Computed properties of Sc4SbS4 (I4/m)

Sc4SbS4 was derived from Sc4AsS4 (I4/m) by replacing As by Sb.

Structure relaxed by r2SCAN in our DFT code. Relaxed separately: PBEsol (our DFT code).

Computing times, on virtual CPUs of a shared AMD EPYC server
Method | k-points | One run
r2SCAN (our DFT code) | 7×7×7 | 66 s on 1 CPU
PBEsol (our DFT code) | 7×7×7 | 35 s on 1 CPU
SCAN (VASP) | 7×7×7 | not given
TM (VASP) | 7×7×7 | not given
HSE06 (our DFT code) | 7×7×7 | 41 s on 8 CPUs
HISS+SOC (our DFT code) | 7×7×7 | 3.1 min on 16 CPUs
One run is the wall time to compute the 9-atom cell from scratch, at fixed geometry with those k-points, plus any analysis of its bands, orbitals and charges, which differs between methods.

The formation energy's elemental references include the S8 molecule. The resistivity is only the part that phonons cause in a perfect, ordered crystal, by the Boltzmann equation with harmonic phonons and no thermal expansion. In tests, half of 74 compounds measured 1.1 to 2 times r2SCAN's value, or 1.2 to 2.1 times PBEsol's, in part from their defects. A quarter measured more, carbides often several times as much, and a few about a third less than was computed. The mean over directions is the inverse of the mean conductivity, and is near a polycrystal's value.

The crystal is tetragonal (I4/m). Its primitive cell in JSON:
{"lattice_angstrom": [[-4.2952, 4.2952, 2.5977], [4.2952, -4.2952, 2.5977], [4.2952, 4.2952, -2.5977]], "species": ["S", "S", "S", "S", "Sc", "Sc", "Sc", "Sc", "Sb"], "fractional": [[0.1817, 0.6076, 0.7893], [0.8183, 0.3924, 0.2107], [0.3924, 0.1817, 0.5741], [0.6076, 0.8183, 0.4259], [0.1103, 0.3069, 0.4172], [0.8897, 0.6931, 0.5828], [0.6931, 0.1103, 0.8034], [0.3069, 0.8897, 0.1966], [0.0, 0.0, 0.0]]}

Formation energy (eV/atom): r2SCAN gives −1.924, PBEsol gives −1.740
Volume per atom (Å³): r2SCAN gives 21.30, PBEsol gives 20.42
Resistivity from phonons at 300 K (mean over directions), in μΩ cm: r2SCAN gives 46.4, PBEsol gives 39.3
Bulk modulus (GPa): PBEsol gives 76

It has no band gap in r2SCAN, and the states at the Fermi level are mainly Sc d. It has none in HSE06 or HISS+SOC either.

At 0 K, r2SCAN finds no imaginary vibration in a supercell of 72 atoms.